Crystal record: AlIn3Ga4As6Sb2 (Pm)

This crystal was modelled from In2Ga2P3Sb (R3m; itself made from InP by substitution) by replacing 25% of the In by Al in an ordered pattern, then replacing P by As.

The geometry is from r2SCAN (VASP, 520 eV cutoff) under symmetry constraints. Single-point runs followed with the hybrid HSE06 (VASP). Values from PBEsol (VASP) follow a separate relaxation.

Computing times, on virtual CPUs of a shared Intel Xeon server
Method | k-points | One run
r2SCAN (VASP) | 7×4×2 | 3.3 min on 12 CPUs
PBEsol (VASP) | 7×4×2 | 3.6 min on 6 CPUs
MGGAC (VASP) | 7×4×2 | 28 min on 2 CPUs
HSE06 (VASP) | 4×2×1 | 8.6 min on 16 CPUs
One run is the wall time to compute the 16-atom cell from scratch, at fixed geometry with those k-points, plus any analysis of its bands, orbitals and charges, which differs between methods.

Spin-orbit coupling is left out of the properties listed below, though the crystal holds Sb.

The crystal is monoclinic (Pm). Its primitive cell in POSCAR format:
AlIn3Ga4As6Sb2
1.0
4.2101 0 0
0 -7.2913 0.0005
0 2.4313 -13.7711
As Ga Al In Sb
6 4 1 3 2
Direct
0 0.8276 0.4385
0.5 0.297 0.4346
0.5 0.0587 0.6753
0 0.5626 0.6865
0 0.3122 0.9414
0.5 0.8149 0.9427
0 0.9983 0.9963
0.5 0.4982 0.9967
0 0.7554 0.2597
0.5 0.2499 0.2571
0.5 0.999 0.4961
0 0.4998 0.4965
0 0.2465 0.7487
0.5 0.7541 0.751
0 0.0622 0.188
0.5 0.5637 0.191

Property | r2SCAN | HSE06 | PBEsol
Band gap (eV) | 0.00 | 0.28 | 0.00
Formation energy (eV/atom) | −0.368 | n/a | −0.211
Volume per atom (Å³) | 26.42 | n/a | 26.25

It has no band gap in r2SCAN. MGGAC in the program VASP disagrees on the band gap, giving 0.69 eV. The tight-binding model GFN1-xTB has no result, as it failed a test of convergence.

At 0 K, the machine-learned potential PET-OMAD-S finds no imaginary vibration in a supercell of 32 atoms.